Relaxed structures: NbPt6Sn

One point defect at a time was put into NbPt6Sn: Pt-on-Nb antisite; Sn vacancy; H interstitial. The perfect cell has 32 atoms. Its lattice was held, and the atoms relaxed.

NbPt6Sn (P4/mmm), relaxed in r2SCAN+SOC:
{"group": "P4/mmm", "cell": {"a": 3.991, "c": 8.044}, "sites": [["Nb", "1a", 0, 0, 0], ["Pt", "1c", 0.5, 0.5, 0], ["Pt", "1d", 0.5, 0.5, 0.5], ["Pt", "4i", 0, 0.5, 0.2388], ["Sn", "1b", 0, 0, 0.5]]}

A neutral Pt-on-Nb antisite in NbPt6Sn (P4/mmm), 32-atom cell, relaxed in r2SCAN:
{"group": "I4/mmm", "cell": {"a": 7.984, "c": 16.104}, "sites": [["Nb", "2b", 0, 0, 0.5], ["Nb", "4c", 0, 0.5, 0], ["Pt", "2a", 0, 0, 0], ["Pt", "8f", 0.25, 0.25, 0.25], ["Pt", "8h", 0.2467, 0.2467, 0.5], ["Pt", "16n", 0, 0.2492, 0.3802], ["Pt", "16n", 0, 0.2556, 0.1214], ["Sn", "4d", 0, 0.5, 0.25], ["Sn", "4e", 0, 0, 0.2475]]}

A neutral Pt-on-Nb antisite in NbPt6Sn (P4/mmm), 32-atom cell, relaxed in PBEsol:
{"group": "I4/mmm", "cell": {"a": 7.942, "c": 16.021}, "sites": [["Nb", "2b", 0, 0, 0.5], ["Nb", "4c", 0, 0.5, 0], ["Pt", "2a", 0, 0, 0], ["Pt", "8f", 0.25, 0.25, 0.25], ["Pt", "8h", 0.2469, 0.2469, 0.5], ["Pt", "16n", 0, 0.2494, 0.3802], ["Pt", "16n", 0, 0.255, 0.1212], ["Sn", "4d", 0, 0.5, 0.25], ["Sn", "4e", 0, 0, 0.2477]]}

A neutral Pt-on-Nb antisite in NbPt6Sn (P4/mmm), 32-atom cell, relaxed in r2SCAN+SOC:
{"group": "I4/mmm", "cell": {"a": 7.982, "c": 16.088}, "sites": [["Nb", "2b", 0, 0, 0.5], ["Nb", "4c", 0, 0.5, 0], ["Pt", "2a", 0, 0, 0], ["Pt", "8f", 0.25, 0.25, 0.25], ["Pt", "8h", 0.2469, 0.2469, 0.5], ["Pt", "16n", 0, 0.2493, 0.38], ["Pt", "16n", 0, 0.2551, 0.1214], ["Sn", "4d", 0, 0.5, 0.25], ["Sn", "4e", 0, 0, 0.2477]]}

A neutral Sn vacancy in NbPt6Sn (P4/mmm), 32-atom cell, relaxed in r2SCAN:
{"group": "I4/mmm", "cell": {"a": 7.984, "c": 16.104}, "sites": [["Nb", "4d", 0, 0.5, 0.25], ["Nb", "4e", 0, 0, 0.2457], ["Pt", "8f", 0.25, 0.25, 0.25], ["Pt", "8h", 0.247, 0.247, 0], ["Pt", "16n", 0, 0.2473, 0.1287], ["Pt", "16n", 0, 0.2497, 0.3692], ["Sn", "2b", 0, 0, 0.5], ["Sn", "4c", 0, 0.5, 0]]}

A neutral Sn vacancy in NbPt6Sn (P4/mmm), 32-atom cell, relaxed in PBEsol:
{"group": "I4/mmm", "cell": {"a": 7.942, "c": 16.021}, "sites": [["Nb", "4d", 0, 0.5, 0.25], ["Nb", "4e", 0, 0, 0.2463], ["Pt", "8f", 0.25, 0.25, 0.25], ["Pt", "8h", 0.2462, 0.2462, 0], ["Pt", "16n", 0, 0.2471, 0.1287], ["Pt", "16n", 0, 0.2497, 0.3694], ["Sn", "2b", 0, 0, 0.5], ["Sn", "4c", 0, 0.5, 0]]}

A neutral Sn vacancy in NbPt6Sn (P4/mmm), 32-atom cell, relaxed in r2SCAN+SOC:
{"group": "I4/mmm", "cell": {"a": 7.982, "c": 16.088}, "sites": [["Nb", "4d", 0, 0.5, 0.25], ["Nb", "4e", 0, 0, 0.246], ["Pt", "8f", 0.25, 0.25, 0.25], ["Pt", "8h", 0.2469, 0.2469, 0], ["Pt", "16n", 0, 0.2472, 0.1284], ["Pt", "16n", 0, 0.2498, 0.3695], ["Sn", "2b", 0, 0, 0.5], ["Sn", "4c", 0, 0.5, 0]]}

A neutral H interstitial in NbPt6Sn (P4/mmm), 32-atom cell, relaxed in r2SCAN:
{"group": "I4mm", "cell": {"a": 7.984, "c": 16.104}, "sites": [["H", "2a", 0, 0, 0.6021], ["Nb", "8c", 0.249, 0.249, 0.2515], ["Pt", "2a", 0, 0, 0.001], ["Pt", "2a", 0, 0, 0.2505], ["Pt", "2a", 0, 0, 0.4951], ["Pt", "2a", 0, 0, 0.7531], ["Pt", "4b", 0, 0.5, 0.0003], ["Pt", "4b", 0, 0.5, 0.2507], ["Pt", "8d", 0, 0.2494, 0.1319], ["Pt", "8d", 0, 0.2504, 0.8698], ["Pt", "8d", 0, 0.2511, 0.3695], ["Pt", "8d", 0, 0.253, 0.6321], ["Sn", "8c", 0.2482, 0.2482, 0.0005]]}

A neutral H interstitial in NbPt6Sn (P4/mmm), 32-atom cell, relaxed in PBEsol:
{"group": "I4mm", "cell": {"a": 7.942, "c": 16.021}, "sites": [["H", "2a", 0, 0, 0.6053], ["Nb", "8c", 0.2491, 0.2491, 0.2514], ["Pt", "2a", 0, 0, 0.0009], ["Pt", "2a", 0, 0, 0.2505], ["Pt", "2a", 0, 0, 0.4951], ["Pt", "2a", 0, 0, 0.7529], ["Pt", "4b", 0, 0.5, 0.0002], ["Pt", "4b", 0, 0.5, 0.2508], ["Pt", "8d", 0, 0.2493, 0.1317], ["Pt", "8d", 0, 0.2502, 0.8699], ["Pt", "8d", 0, 0.2511, 0.3696], ["Pt", "8d", 0, 0.2532, 0.6317], ["Sn", "8c", 0.2484, 0.2484, 0.0005]]}

A neutral H interstitial in NbPt6Sn (P4/mmm), 32-atom cell, relaxed in r2SCAN+SOC:
{"group": "I4mm", "cell": {"a": 7.982, "c": 16.088}, "sites": [["H", "2a", 0, 0, 0.6021], ["Nb", "8c", 0.2491, 0.2491, 0.2515], ["Pt", "2a", 0, 0, 0.0011], ["Pt", "2a", 0, 0, 0.2506], ["Pt", "2a", 0, 0, 0.4951], ["Pt", "2a", 0, 0, 0.753], ["Pt", "4b", 0, 0.5, 0.0004], ["Pt", "4b", 0, 0.5, 0.2507], ["Pt", "8d", 0, 0.2493, 0.1317], ["Pt", "8d", 0, 0.2503, 0.8701], ["Pt", "8d", 0, 0.2512, 0.3697], ["Pt", "8d", 0, 0.2532, 0.6318], ["Sn", "8c", 0.2483, 0.2483, 0.0005]]}
